Crystal record: AuBiAsCl (R3m)

AuBiAsCl was modelled from AuSbAsI (R3m; itself made from HgTe by substitution) by replacing I by Cl, then replacing Sb by Bi.

How was it computed?
VASP relaxed the cell in PBEsol, with PBE PAW potentials (Cl, As, Au, Bi_d), a 450 eV cutoff, Gaussian smearing of 0.1 eV. A copy was also relaxed with the machine-learned potential MACE-MPA-0.

Computing times, on virtual CPUs of a shared server
Method | k-points | One run
PBEsol (VASP) | 11×11×11 | 4 min on 1 CPU
MACE-MPA-0 | n/a | under 1 s on 1 CPU
One run is the wall time to compute the 4-atom cell from scratch, at fixed geometry with those k-points, plus any analysis of its bands, orbitals and charges, which differs between methods.

The density of states is a broadened average over interpolated bands, and can be 20% or more from the value at the Fermi level itself. The Fermi velocity is from interpolated bands, which at times puts it 10 to 20% too low.

Where are the atoms?
The crystal is trigonal (R3m). Its primitive cell in POSCAR format:
AuBiAsCl
1.0
3.8575 0 0
-1.9287 -3.3407 0
0 2.2271 -7.7593
As Bi Cl Au
1 1 1 1
Direct
0.1645 0.3289 0.4934
0.0297 0.0595 0.0892
0.6108 0.2216 0.8324
0.445 0.89 0.335

What does the calculation predict?
Property | Method and value
Formation energy (eV/atom) | PBEsol gives −0.113, MACE-MPA-0 gives −0.203
Volume per atom (Å³) | PBEsol gives 25.00, MACE-MPA-0 gives 30.79
Bulk modulus (GPa) | MACE-MPA-0 gives 21
Density of states at E_F (states/eV per atom) | PBEsol gives 0.64
Mean Fermi velocity (10⁵ m/s) | PBEsol gives 4.5

It has no band gap in PBEsol.

What is known of its stability?
At 0 K, MACE-MPA-0 finds no imaginary vibration in a supercell of 16 atoms.